Relaxed structures from a DFT study of Pt on C's site in C (Fd-3m)

They can include metastable forms and reference structures, such as a clean host or a free molecule. Learned potentials proposed many of the starting structures, and made any amorphous part.

A periodic cell (C127Pt, net moment 2 μB), relaxed in HSE06:
128
Lattice="7.1195 -7.1195 0 7.1195 0 7.1195 0 -7.1195 7.1195" pbc="T T T"
C 4.868 -3.981 1.331
C 3.147 -2.255 1.335
C 6.484 -5.644 1.479
C 1.536 -0.652 1.547
C 3.993 -4.892 2.226
C 2.227 -3.125 2.229
C 7.586 -8.501 2.273
C 5.736 -6.663 2.261
C 6.677 -7.566 3.123
C 4.868 -5.787 3.138
C 8.453 -5.793 3.122
C 3.114 -4.006 3.112
C 6.669 -3.986 3.133
C 1.332 -2.256 3.146
C 4.898 -2.224 3.113
C 3.148 -0.445 3.146
C 7.568 -10.234 4.004
C 5.783 -8.455 4.006
C 9.346 -8.459 4.016
C 4.005 -6.673 4
C 7.561 -6.676 4.009
C 2.227 -4.889 3.992
C 5.778 -4.894 4.011
C 4.004 -3.114 4.004
C 6.675 -9.344 4.894
C 4.896 -7.564 4.894
C 8.454 -7.565 4.898
C 3.148 -5.784 4.861
C 6.674 -5.785 4.897
C 10.23 -5.784 4.894
C 1.332 -3.973 4.862
C 4.898 -4.004 4.894
C 8.452 -4.005 4.895
C 3.114 -2.222 4.896
C 6.669 -2.243 4.875
C 4.868 -0.441 4.869
C 7.586 -11.967 5.735
C 2.274 -6.651 5.735
C 5.783 -10.232 5.784
C 9.346 -10.223 5.779
C 4.007 -8.454 5.784
C 7.561 -8.454 5.785
C 11.113 -8.456 5.781
C 5.784 -6.675 5.784
C 9.339 -6.674 5.785
C 4.017 -4.889 5.779
C 7.561 -4.895 5.785
C 5.779 -3.121 5.784
C 1.536 -5.577 6.461
C 6.484 -0.585 6.529
C 6.678 -11.117 6.672
C 4.896 -9.344 6.673
C 8.454 -9.341 6.672
C 3.128 -7.562 6.675
C 6.675 -7.564 6.674
C 10.227 -7.564 6.673
C 4.9 -5.783 6.673
C 8.452 -5.784 6.674
C 11.994 -5.784 6.673
C 3.147 -3.973 6.673
C 6.674 -4.006 6.674
C 10.23 -4.004 6.674
C 4.868 -2.248 6.676
C 8.452 -2.23 6.682
C 9.392 -11.968 7.54
Pt 7.621 -13.794 7.563
C 5.737 -11.98 7.574
C 4.005 -10.238 7.565
C 7.561 -10.23 7.561
C 11.125 -10.23 7.562
C 2.273 -8.499 7.587
C 5.785 -8.454 7.563
C 9.339 -8.454 7.564
C 12.856 -8.488 7.553
C 4.011 -6.674 7.563
C 7.561 -6.674 7.564
C 11.111 -6.674 7.564
C 5.784 -4.894 7.564
C 9.339 -4.895 7.564
C 7.561 -3.118 7.566
C 8.452 -11.118 8.445
C 6.674 -9.342 8.453
C 10.23 -9.344 8.453
C 4.9 -7.565 8.454
C 8.452 -7.564 8.453
C 11.994 -7.564 8.454
C 3.128 -5.786 8.452
C 6.675 -5.784 8.453
C 10.227 -5.784 8.454
C 4.896 -4.004 8.454
C 8.454 -4.007 8.455
C 6.678 -2.231 8.455
C 11.126 -12.014 9.343
C 5.779 -10.227 9.343
C 9.339 -10.235 9.342
C 12.903 -10.235 9.344
C 4.017 -8.458 9.349
C 7.562 -8.453 9.342
C 11.114 -8.456 9.345
C 5.784 -6.673 9.343
C 9.339 -6.674 9.342
C 7.562 -4.894 9.342
C 9.393 -13.817 9.392
C 7.547 -11.991 9.368
C 10.232 -11.125 10.232
C 8.452 -9.343 10.232
C 12.013 -9.344 10.233
C 6.674 -7.563 10.23
C 10.23 -7.564 10.233
C 4.896 -5.784 10.233
C 8.454 -5.783 10.229
C 6.675 -4.004 10.233
C 11.125 -13.795 11.127
C 9.339 -12.014 11.124
C 12.902 -12.013 11.121
C 7.561 -10.234 11.123
C 11.12 -10.234 11.123
C 5.779 -8.454 11.116
C 9.339 -8.453 11.123
C 7.562 -6.672 11.118
C 12.013 -11.124 12.013
C 10.232 -9.342 12.015
C 8.453 -7.556 12.005
C 6.677 -5.782 12.004
C 12.855 -13.804 12.866
C 11.114 -12.012 12.902
C 9.339 -10.233 12.904
C 7.547 -8.476 12.879

A periodic cell (C127Pt, charge -1, net moment 1 μB), relaxed in HSE06:
128
Lattice="7.1195 -7.1195 0 7.1195 0 7.1195 0 -7.1195 7.1195" pbc="T T T"
C 4.882 -3.987 1.329
C 3.139 -2.258 1.337
C 6.55 -5.632 1.488
C 1.467 -0.703 1.596
C 4.004 -4.894 2.224
C 2.224 -3.132 2.234
C 7.572 -8.535 2.306
C 5.769 -6.655 2.254
C 6.674 -7.573 3.133
C 4.882 -5.789 3.132
C 8.451 -5.788 3.134
C 3.118 -4.009 3.109
C 6.681 -3.978 3.141
C 4.897 -2.223 3.112
C 3.14 -0.447 3.149
C 1.323 -2.273 3.163
C 7.564 -10.234 4.004
C 5.776 -8.453 4.014
C 9.344 -8.463 4.021
C 4.007 -6.668 3.997
C 7.559 -6.678 4.015
C 2.224 -4.885 3.986
C 5.782 -4.891 4.012
C 4.004 -3.114 4.004
C 1.323 -3.956 4.845
C 6.671 -9.341 4.896
C 4.885 -7.563 4.899
C 8.454 -7.565 4.902
C 3.14 -5.782 4.859
C 6.671 -5.786 4.9
C 10.239 -5.786 4.899
C 4.897 -4.006 4.895
C 8.455 -4.007 4.897
C 6.681 -2.251 4.867
C 3.118 -2.219 4.899
C 4.882 -0.439 4.876
C 7.572 -11.933 5.702
C 2.24 -6.634 5.722
C 5.776 -10.225 5.785
C 9.343 -10.216 5.774
C 7.559 -8.451 5.787
C 11.124 -8.454 5.783
C 3.987 -8.448 5.789
C 5.776 -6.673 5.787
C 9.344 -6.675 5.788
C 4.007 -4.888 5.777
C 7.561 -4.897 5.787
C 5.782 -3.122 5.78
C 1.467 -5.525 6.412
C 6.55 -0.597 6.519
C 6.674 -11.106 6.665
C 4.886 -9.339 6.675
C 8.454 -9.336 6.673
C 3.094 -7.554 6.683
C 6.669 -7.562 6.675
C 10.238 -7.563 6.675
C 4.887 -5.784 6.674
C 8.455 -5.785 6.675
C 12.025 -5.789 6.679
C 3.139 -3.97 6.67
C 6.671 -4.01 6.675
C 10.239 -4.01 6.676
C 4.882 -2.242 6.678
C 8.451 -2.244 6.677
C 9.359 -11.954 7.524
C 12.889 -8.483 7.545
Pt 7.732 -13.793 7.564
C 5.769 -11.985 7.582
C 4.006 -10.24 7.569
C 7.559 -10.223 7.56
C 11.126 -10.227 7.558
C 2.239 -8.513 7.603
C 5.776 -8.45 7.564
C 9.344 -8.45 7.563
C 3.989 -6.674 7.564
C 7.56 -6.674 7.564
C 11.13 -6.674 7.564
C 5.776 -4.898 7.563
C 9.344 -4.898 7.564
C 7.559 -3.125 7.567
C 12.025 -7.559 8.448
C 3.094 -5.794 8.444
C 8.451 -11.105 8.45
C 6.671 -9.338 8.452
C 10.238 -9.338 8.451
C 4.887 -7.564 8.453
C 8.455 -7.562 8.452
C 6.669 -5.786 8.452
C 10.238 -5.785 8.452
C 4.886 -4.009 8.452
C 8.454 -4.013 8.454
C 6.674 -2.243 8.462
C 11.107 -12.019 9.338
C 5.782 -10.226 9.347
C 9.342 -10.226 9.339
C 12.895 -10.243 9.342
C 4.007 -8.46 9.35
C 7.561 -8.451 9.34
C 11.129 -8.449 9.339
C 5.776 -6.675 9.34
C 9.344 -6.673 9.339
C 7.559 -4.897 9.34
C 9.359 -13.833 9.405
C 7.549 -11.972 9.386
C 10.228 -11.125 10.232
C 8.455 -9.341 10.23
C 12.012 -9.344 10.234
C 6.671 -7.562 10.227
C 10.239 -7.562 10.228
C 4.885 -5.785 10.228
C 8.454 -5.783 10.225
C 6.67 -4.007 10.231
C 11.126 -13.8 11.13
C 9.342 -12.018 11.131
C 12.895 -12.015 11.114
C 7.565 -10.234 11.123
C 11.118 -10.234 11.123
C 5.782 -8.457 11.115
C 9.342 -8.45 11.115
C 7.559 -6.671 11.112
C 12.012 -11.123 12.013
C 10.228 -9.343 12.014
C 8.451 -7.561 11.993
C 6.674 -5.775 11.994
C 12.888 -13.812 12.873
C 11.129 -12.018 12.908
C 9.342 -10.241 12.907
C 7.549 -8.495 12.861

A periodic cell (C127Pt, charge +2), relaxed in DD-RSH-CAM:
128
Lattice="7.1195 -7.1195 0 7.1195 0 7.1195 0 -7.1195 7.1195" pbc="T T T"
C 4.867 -3.976 1.344
C 3.141 -2.249 1.344
C 6.496 -5.599 1.519
C 1.508 -0.612 1.501
C 3.992 -4.891 2.229
C 2.226 -3.125 2.229
C 7.578 -8.495 2.266
C 5.744 -6.665 2.268
C 6.68 -7.562 3.131
C 4.867 -5.777 3.144
C 8.454 -5.788 3.131
C 3.114 -4.004 3.115
C 6.663 -3.976 3.143
C 1.34 -2.25 3.141
C 4.895 -2.223 3.114
C 3.141 -0.453 3.14
C 7.565 -10.234 4.005
C 5.783 -8.456 4.008
C 9.345 -8.458 4.015
C 4.003 -6.676 4.006
C 7.564 -6.674 4.015
C 2.226 -4.891 3.995
C 5.779 -4.892 4.017
C 4.004 -3.115 4.005
C 6.678 -9.343 4.896
C 4.898 -7.563 4.896
C 8.456 -7.565 4.901
C 3.141 -5.776 4.87
C 6.676 -5.784 4.901
C 10.234 -5.785 4.897
C 1.34 -3.979 4.869
C 4.895 -4.006 4.896
C 8.456 -4.007 4.897
C 6.663 -2.253 4.866
C 3.114 -2.225 4.894
C 4.867 -0.452 4.866
C 7.578 -11.973 5.744
C 2.264 -6.666 5.747
C 5.783 -10.23 5.783
C 9.345 -10.224 5.781
C 4.008 -8.455 5.783
C 7.563 -8.453 5.787
C 11.111 -8.458 5.781
C 5.786 -6.675 5.787
C 9.342 -6.674 5.786
C 4.015 -4.892 5.782
C 7.565 -4.896 5.787
C 5.779 -3.127 5.782
C 1.508 -5.617 6.508
C 6.496 -0.63 6.49
C 6.68 -11.107 6.676
C 4.898 -9.342 6.675
C 8.456 -9.338 6.674
C 3.133 -7.562 6.676
C 6.677 -7.563 6.676
C 10.229 -7.565 6.674
C 4.902 -5.784 6.674
C 8.455 -5.786 6.676
C 11.999 -5.788 6.678
C 3.141 -3.979 6.665
C 6.676 -4.011 6.674
C 10.234 -4.007 6.675
C 4.867 -2.254 6.666
C 8.455 -2.241 6.678
Pt 7.539 -13.794 7.564
C 5.745 -11.972 7.571
C 9.383 -11.977 7.558
C 4.003 -10.233 7.562
C 7.564 -10.224 7.564
C 11.122 -10.235 7.567
C 2.264 -8.491 7.571
C 5.786 -8.452 7.564
C 9.342 -8.452 7.565
C 12.864 -8.496 7.558
C 4.015 -6.674 7.564
C 7.564 -6.674 7.565
C 11.114 -6.674 7.565
C 5.786 -4.896 7.566
C 9.342 -4.896 7.564
C 7.564 -3.125 7.565
C 8.454 -11.107 8.451
C 6.676 -9.338 8.455
C 10.234 -9.342 8.454
C 4.902 -7.564 8.454
C 8.455 -7.563 8.453
C 11.999 -7.56 8.451
C 3.133 -5.787 8.452
C 6.677 -5.785 8.454
C 10.229 -5.784 8.455
C 4.898 -4.006 8.454
C 8.456 -4.011 8.455
C 6.681 -2.241 8.453
C 11.128 -12.013 9.346
C 5.779 -10.221 9.347
C 9.345 -10.23 9.346
C 12.903 -10.238 9.346
C 4.015 -8.457 9.347
C 7.564 -8.452 9.342
C 11.121 -8.455 9.345
C 5.786 -6.674 9.342
C 9.342 -6.675 9.342
C 7.563 -4.896 9.343
C 9.384 -13.802 9.382
C 7.562 -11.975 9.383
C 10.236 -11.124 10.234
C 8.456 -9.341 10.232
C 12.016 -9.344 10.234
C 6.676 -7.564 10.228
C 10.234 -7.563 10.232
C 4.898 -5.785 10.232
C 8.456 -5.784 10.228
C 6.678 -4.006 10.233
C 11.122 -13.792 11.123
C 9.345 -12.013 11.128
C 12.903 -12.013 11.121
C 7.569 -10.234 11.124
C 11.124 -10.234 11.124
C 5.779 -8.457 11.112
C 9.345 -8.455 11.12
C 7.564 -6.674 11.114
C 12.017 -11.124 12.014
C 10.236 -9.344 12.015
C 8.454 -7.56 11.998
C 6.68 -5.786 11.998
C 12.863 -13.803 12.861
C 11.121 -12.013 12.903
C 9.345 -10.238 12.903
C 7.562 -8.494 12.865

A periodic cell (C127Pt, charge +1, net moment 1 μB), relaxed in DD-RSH-CAM:
128
Lattice="7.1195 -7.1195 0 7.1195 0 7.1195 0 -7.1195 7.1195" pbc="T T T"
C 4.876 -3.983 1.336
C 3.142 -2.256 1.342
C 6.522 -5.637 1.483
C 1.495 -0.668 1.561
C 3.998 -4.893 2.225
C 2.225 -3.129 2.231
C 7.574 -8.518 2.289
C 5.753 -6.666 2.258
C 6.677 -7.569 3.133
C 4.876 -5.783 3.135
C 8.452 -5.791 3.132
C 3.117 -4.007 3.111
C 6.669 -3.982 3.137
C 4.897 -2.224 3.113
C 3.143 -0.451 3.147
C 1.332 -2.263 3.153
C 7.564 -10.234 4.004
C 5.778 -8.455 4.011
C 9.345 -8.461 4.019
C 4.005 -6.673 3.999
C 7.561 -6.677 4.016
C 2.226 -4.887 3.988
C 5.78 -4.893 4.013
C 4.005 -3.114 4.004
C 6.674 -9.342 4.896
C 4.892 -7.563 4.897
C 8.455 -7.565 4.902
C 3.143 -5.777 4.861
C 6.673 -5.785 4.9
C 10.234 -5.786 4.897
C 1.332 -3.966 4.855
C 4.897 -4.004 4.894
C 8.454 -4.007 4.897
C 3.117 -2.222 4.897
C 6.669 -2.247 4.871
C 4.876 -0.445 4.872
C 7.574 -11.95 5.719
C 2.257 -6.649 5.731
C 5.778 -10.227 5.783
C 9.345 -10.219 5.776
C 3.997 -8.452 5.785
C 7.56 -8.451 5.787
C 11.118 -8.455 5.782
C 5.781 -6.674 5.787
C 9.341 -6.674 5.787
C 4.013 -4.889 5.778
C 7.562 -4.897 5.787
C 5.781 -3.123 5.782
C 1.495 -5.56 6.447
C 6.522 -0.592 6.525
C 6.677 -11.106 6.668
C 4.892 -9.34 6.675
C 8.455 -9.336 6.672
C 3.115 -7.557 6.68
C 6.673 -7.563 6.675
C 10.232 -7.564 6.674
C 4.895 -5.784 6.673
C 8.454 -5.785 6.675
C 12.006 -5.787 6.676
C 3.142 -3.973 6.666
C 6.673 -4.01 6.675
C 10.233 -4.007 6.675
C 4.876 -2.245 6.672
C 8.452 -2.241 6.681
C 9.375 -11.963 7.54
Pt 7.653 -13.793 7.563
C 5.754 -11.981 7.57
C 4.005 -10.238 7.564
C 7.561 -10.223 7.561
C 11.125 -10.23 7.563
C 2.256 -8.504 7.587
C 5.781 -8.451 7.563
C 9.341 -8.451 7.563
C 12.873 -8.487 7.557
C 4.003 -6.674 7.564
C 7.561 -6.674 7.563
C 11.118 -6.674 7.564
C 5.781 -4.897 7.564
C 9.341 -4.897 7.564
C 7.561 -3.125 7.566
C 8.452 -11.107 8.447
C 3.115 -5.791 8.447
C 6.673 -9.338 8.452
C 10.234 -9.341 8.452
C 4.895 -7.564 8.454
C 8.454 -7.563 8.452
C 12.006 -7.561 8.451
C 6.673 -5.785 8.452
C 10.232 -5.784 8.453
C 4.892 -4.008 8.453
C 8.455 -4.011 8.455
C 6.677 -2.242 8.459
C 11.117 -12.015 9.342
C 5.781 -10.225 9.345
C 9.342 -10.229 9.342
C 12.898 -10.24 9.344
C 4.013 -8.459 9.349
C 7.562 -8.451 9.341
C 11.12 -8.454 9.343
C 5.781 -6.674 9.341
C 9.341 -6.674 9.34
C 7.56 -4.897 9.341
C 9.377 -13.818 9.396
C 7.558 -11.981 9.377
C 10.23 -11.125 10.232
C 8.454 -9.341 10.23
C 12.012 -9.344 10.234
C 6.673 -7.563 10.227
C 10.234 -7.562 10.23
C 4.892 -5.785 10.23
C 8.455 -5.783 10.225
C 6.674 -4.006 10.231
C 11.125 -13.795 11.128
C 9.342 -12.015 11.128
C 12.897 -12.012 11.116
C 7.566 -10.234 11.123
C 11.119 -10.234 11.123
C 5.78 -8.455 11.114
C 9.342 -8.453 11.118
C 7.561 -6.671 11.111
C 12.012 -11.123 12.013
C 10.23 -9.343 12.014
C 8.453 -7.557 11.995
C 6.677 -5.779 11.994
C 12.873 -13.801 12.869
C 11.121 -12.014 12.904
C 9.342 -10.238 12.904
C 7.558 -8.486 12.87

A periodic cell (C127Pt), relaxed in DD-RSH-CAM:
128
Lattice="7.1195 -7.1195 0 7.1195 0 7.1195 0 -7.1195 7.1195" pbc="T T T"
C 4.886 -3.992 1.33
C 3.142 -2.261 1.342
C 6.558 -5.675 1.448
C 1.465 -0.714 1.612
C 5.767 -6.669 2.249
C 4.005 -4.896 2.222
C 2.224 -3.134 2.235
C 7.571 -8.544 2.316
C 6.674 -7.578 3.137
C 4.886 -5.789 3.127
C 8.451 -5.794 3.135
C 3.121 -4.01 3.108
C 6.674 -3.987 3.132
C 4.899 -2.225 3.114
C 1.324 -2.276 3.167
C 3.144 -0.452 3.153
C 7.563 -10.234 4.004
C 5.773 -8.455 4.015
C 9.344 -8.465 4.025
C 4.009 -6.67 3.994
C 7.558 -6.68 4.017
C 2.225 -4.883 3.983
C 5.783 -4.894 4.01
C 4.006 -3.114 4.004
C 1.325 -3.952 4.841
C 6.67 -9.342 4.897
C 4.885 -7.563 4.899
C 8.454 -7.566 4.904
C 3.144 -5.777 4.854
C 6.671 -5.787 4.901
C 10.235 -5.786 4.899
C 4.9 -4.004 4.893
C 8.452 -4.008 4.898
C 3.121 -2.219 4.9
C 6.674 -2.241 4.876
C 4.886 -0.44 4.881
C 7.571 -11.924 5.691
C 2.246 -6.631 5.714
C 5.773 -10.224 5.784
C 9.344 -10.214 5.772
C 7.558 -8.451 5.787
C 11.125 -8.452 5.785
C 3.985 -8.449 5.789
C 5.776 -6.674 5.788
C 9.342 -6.675 5.788
C 4.011 -4.886 5.775
C 7.56 -4.897 5.788
C 5.783 -3.119 5.784
C 1.466 -5.514 6.395
C 6.558 -0.553 6.56
C 6.674 -11.104 6.66
C 4.885 -9.339 6.675
C 8.454 -9.335 6.671
C 3.097 -7.552 6.684
C 6.669 -7.562 6.675
C 10.235 -7.562 6.676
C 4.888 -5.783 6.673
C 8.453 -5.786 6.676
C 12.014 -5.786 6.675
C 3.142 -3.968 6.665
C 6.671 -4.01 6.677
C 10.234 -4.009 6.676
C 4.886 -2.236 6.677
C 8.45 -2.242 6.684
C 9.363 -11.949 7.521
Pt 7.782 -13.793 7.563
C 5.768 -11.992 7.569
C 4.008 -10.243 7.568
C 7.557 -10.222 7.557
C 11.127 -10.224 7.559
C 2.244 -8.518 7.606
C 5.776 -8.45 7.563
C 12.888 -8.475 7.558
C 9.342 -8.45 7.563
C 3.992 -6.674 7.564
C 7.558 -6.674 7.564
C 11.124 -6.674 7.564
C 5.776 -4.897 7.564
C 9.341 -4.898 7.565
C 7.557 -3.126 7.57
C 8.45 -11.106 8.443
C 3.097 -5.796 8.443
C 6.671 -9.338 8.451
C 10.234 -9.339 8.451
C 4.888 -7.565 8.454
C 8.453 -7.562 8.451
C 12.014 -7.562 8.452
C 6.669 -5.785 8.452
C 10.235 -5.786 8.452
C 4.885 -4.009 8.452
C 8.454 -4.013 8.456
C 6.674 -2.244 8.467
C 11.105 -12.019 9.338
C 5.783 -10.229 9.344
C 9.339 -10.228 9.34
C 12.892 -10.244 9.344
C 7.56 -8.45 9.339
C 11.122 -8.453 9.342
C 5.776 -6.674 9.339
C 9.342 -6.673 9.339
C 7.558 -4.897 9.34
C 9.365 -13.837 9.413
C 7.557 -11.989 9.371
C 4.011 -8.461 9.352
C 10.225 -11.125 10.232
C 8.452 -9.34 10.229
C 12.009 -9.346 10.235
C 6.671 -7.561 10.226
C 10.235 -7.562 10.228
C 4.885 -5.785 10.228
C 8.454 -5.781 10.223
C 6.67 -4.006 10.23
C 11.128 -13.798 11.133
C 9.339 -12.017 11.13
C 12.892 -12.013 11.112
C 7.564 -10.234 11.123
C 11.114 -10.234 11.123
C 5.783 -8.454 11.117
C 9.339 -8.451 11.116
C 7.558 -6.668 11.109
C 12.009 -11.122 12.012
C 10.224 -9.342 12.015
C 8.451 -7.554 11.992
C 6.674 -5.77 11.99
C 12.886 -13.799 12.878
C 11.122 -12.015 12.905
C 9.339 -10.239 12.907
C 7.557 -8.479 12.876

A periodic cell (C127Pt, charge -1, net moment 3 μB), relaxed in DD-RSH-CAM:
128
Lattice="7.1195 -7.1195 0 7.1195 0 7.1195 0 -7.1195 7.1195" pbc="T T T"
C 4.868 -3.977 1.328
C 3.142 -2.25 1.329
C 6.484 -5.597 1.522
C 1.52 -0.631 1.522
C 3.995 -4.89 2.228
C 2.226 -3.121 2.228
C 7.588 -8.493 2.263
C 5.744 -6.652 2.262
C 6.678 -7.562 3.119
C 4.868 -5.791 3.142
C 8.454 -5.787 3.12
C 3.112 -4.006 3.112
C 6.68 -3.978 3.141
C 1.328 -2.252 3.141
C 4.897 -2.222 3.111
C 3.142 -0.439 3.14
C 7.571 -10.234 4.004
C 5.786 -8.452 4.005
C 9.346 -8.458 4.011
C 4.003 -6.669 4.004
C 7.563 -6.674 4.008
C 2.226 -4.89 3.997
C 5.779 -4.891 4.012
C 4.004 -3.114 4.004
C 6.677 -9.344 4.894
C 4.896 -7.564 4.893
C 8.456 -7.565 4.896
C 3.142 -5.79 4.868
C 6.674 -5.783 4.896
C 10.235 -5.785 4.893
C 1.328 -3.977 4.867
C 4.897 -4.007 4.897
C 8.455 -4.004 4.894
C 6.68 -2.251 4.867
C 3.112 -2.223 4.895
C 4.867 -0.438 4.866
C 7.588 -11.975 5.744
C 2.262 -6.65 5.744
C 5.786 -10.232 5.785
C 9.346 -10.227 5.78
C 4.006 -8.452 5.785
C 7.563 -8.453 5.785
C 11.115 -8.458 5.779
C 5.784 -6.674 5.784
C 9.342 -6.674 5.785
C 4.011 -4.891 5.781
C 7.563 -4.895 5.785
C 5.779 -3.122 5.781
C 1.52 -5.597 6.486
C 6.484 -0.632 6.485
C 6.678 -11.119 6.676
C 4.895 -9.344 6.674
C 8.456 -9.341 6.673
C 3.121 -7.562 6.675
C 6.675 -7.564 6.674
C 10.232 -7.565 6.672
C 4.898 -5.784 6.674
C 8.455 -5.784 6.674
C 12.008 -5.786 6.676
C 3.142 -3.978 6.679
C 6.674 -4.006 6.673
C 10.235 -4.004 6.675
C 4.868 -2.252 6.68
C 8.454 -2.231 6.676
C 9.381 -11.975 7.539
C 12.863 -8.492 7.542
Pt 7.564 -13.793 7.563
C 5.744 -11.975 7.585
C 4.003 -10.234 7.568
C 7.563 -10.23 7.564
C 11.122 -10.234 7.559
C 2.262 -8.493 7.588
C 5.784 -8.454 7.563
C 9.342 -8.453 7.564
C 4.007 -6.674 7.564
C 7.563 -6.674 7.564
C 11.118 -6.674 7.564
C 5.784 -4.895 7.564
C 9.342 -4.895 7.563
C 7.563 -3.118 7.563
C 8.454 -11.117 8.451
C 6.674 -9.341 8.454
C 10.235 -9.344 8.452
C 4.898 -7.564 8.454
C 8.455 -7.564 8.453
C 12.008 -7.562 8.452
C 3.121 -5.786 8.452
C 6.675 -5.784 8.454
C 10.232 -5.783 8.455
C 4.895 -4.004 8.454
C 8.456 -4.007 8.454
C 6.678 -2.229 8.451
C 11.125 -12.015 9.342
C 5.779 -10.226 9.346
C 9.341 -10.231 9.341
C 12.906 -10.235 9.342
C 4.011 -8.457 9.346
C 7.563 -8.453 9.342
C 11.12 -8.452 9.342
C 5.784 -6.674 9.343
C 9.342 -6.674 9.342
C 7.563 -4.895 9.342
C 9.382 -13.818 9.383
C 7.542 -11.975 9.383
C 10.234 -11.124 10.233
C 8.454 -9.344 10.233
C 12.016 -9.343 10.232
C 6.674 -7.565 10.231
C 10.235 -7.562 10.234
C 4.896 -5.784 10.234
C 8.456 -5.783 10.231
C 6.677 -4.004 10.234
C 11.122 -13.799 11.123
C 9.341 -12.016 11.125
C 12.906 -12.015 11.122
C 7.561 -10.234 11.123
C 11.123 -10.233 11.123
C 5.779 -8.457 11.115
C 9.341 -8.451 11.121
C 7.563 -6.674 11.119
C 12.016 -11.125 12.014
C 10.233 -9.343 12.014
C 8.454 -7.562 12.006
C 6.678 -5.786 12.008
C 12.863 -13.816 12.865
C 11.12 -12.016 12.905
C 9.341 -10.236 12.906
C 7.542 -8.493 12.864

A periodic cell (C127Pt, charge -2, net moment 2 μB), relaxed in DD-RSH-CAM:
128
Lattice="7.1195 -7.1195 0 7.1195 0 7.1195 0 -7.1195 7.1195" pbc="T T T"
C 4.874 -3.983 1.325
C 3.142 -2.256 1.329
C 6.507 -5.627 1.495
C 1.513 -0.688 1.582
C 3.998 -4.893 2.225
C 2.223 -3.126 2.23
C 7.584 -8.51 2.281
C 5.755 -6.651 2.253
C 6.676 -7.568 3.121
C 4.874 -5.793 3.135
C 8.453 -5.789 3.123
C 3.113 -4.008 3.109
C 6.681 -3.981 3.137
C 4.896 -2.222 3.112
C 3.142 -0.439 3.147
C 1.321 -2.264 3.154
C 7.57 -10.234 4.004
C 5.782 -8.452 4.008
C 9.343 -8.46 4.016
C 4.006 -6.668 3.998
C 7.561 -6.676 4.008
C 2.223 -4.888 3.991
C 5.78 -4.892 4.01
C 4.002 -3.114 4.004
C 6.674 -9.343 4.895
C 4.892 -7.564 4.895
C 8.453 -7.564 4.899
C 3.142 -5.789 4.861
C 6.673 -5.785 4.897
C 10.236 -5.786 4.896
C 1.321 -3.965 4.854
C 4.896 -4.006 4.896
C 8.455 -4.005 4.895
C 3.113 -2.22 4.898
C 6.681 -2.248 4.871
C 4.874 -0.435 4.872
C 7.584 -11.957 5.726
C 2.251 -6.638 5.735
C 5.783 -10.23 5.786
C 9.343 -10.222 5.777
C 7.561 -8.452 5.786
C 11.118 -8.455 5.782
C 3.998 -8.449 5.789
C 5.78 -6.673 5.785
C 9.341 -6.675 5.786
C 4.008 -4.89 5.779
C 7.561 -4.895 5.785
C 5.78 -3.121 5.782
C 1.513 -5.54 6.426
C 6.507 -0.602 6.513
C 6.677 -11.118 6.67
C 4.892 -9.343 6.673
C 8.453 -9.339 6.673
C 3.107 -7.56 6.678
C 6.671 -7.563 6.674
C 10.233 -7.563 6.674
C 4.892 -5.784 6.674
C 8.454 -5.784 6.674
C 12.015 -5.788 6.677
C 3.142 -3.972 6.678
C 6.673 -4.007 6.675
C 10.236 -4.006 6.675
C 4.874 -2.245 6.682
C 8.453 -2.232 6.678
C 9.371 -11.966 7.527
C 12.875 -8.482 7.541
Pt 7.683 -13.793 7.563
C 5.756 -11.985 7.586
C 4.006 -10.239 7.569
C 7.561 -10.23 7.562
C 11.125 -10.228 7.558
C 2.251 -8.501 7.6
C 5.78 -8.453 7.564
C 9.341 -8.452 7.563
C 3.995 -6.674 7.564
C 7.561 -6.674 7.564
C 11.123 -6.674 7.564
C 5.78 -4.896 7.563
C 9.341 -4.896 7.564
C 7.561 -3.118 7.565
C 8.453 -11.116 8.449
C 3.107 -5.788 8.45
C 6.673 -9.341 8.452
C 10.236 -9.342 8.452
C 4.892 -7.564 8.453
C 8.454 -7.564 8.453
C 12.015 -7.561 8.45
C 6.671 -5.785 8.453
C 10.233 -5.785 8.453
C 4.891 -4.005 8.454
C 8.453 -4.009 8.454
C 6.677 -2.23 8.457
C 11.117 -12.019 9.339
C 5.78 -10.227 9.345
C 9.339 -10.231 9.339
C 12.902 -10.238 9.341
C 4.008 -8.458 9.348
C 7.561 -8.453 9.342
C 11.124 -8.45 9.34
C 5.78 -6.675 9.342
C 9.341 -6.674 9.341
C 7.561 -4.896 9.341
C 9.371 -13.83 9.392
C 7.54 -11.983 9.375
C 10.231 -11.125 10.232
C 8.455 -9.343 10.232
C 12.014 -9.343 10.233
C 6.673 -7.563 10.23
C 10.236 -7.562 10.231
C 4.891 -5.784 10.232
C 8.453 -5.784 10.228
C 6.674 -4.005 10.233
C 11.125 -13.8 11.129
C 9.34 -12.018 11.126
C 12.902 -12.016 11.119
C 7.562 -10.234 11.123
C 11.12 -10.234 11.123
C 5.78 -8.456 11.117
C 9.34 -8.45 11.12
C 7.561 -6.672 11.119
C 12.014 -11.124 12.014
C 10.231 -9.342 12.015
C 8.453 -7.56 12.005
C 6.676 -5.781 12.006
C 12.875 -13.816 12.874
C 11.124 -12.018 12.907
C 9.339 -10.236 12.907
C 7.54 -8.485 12.871
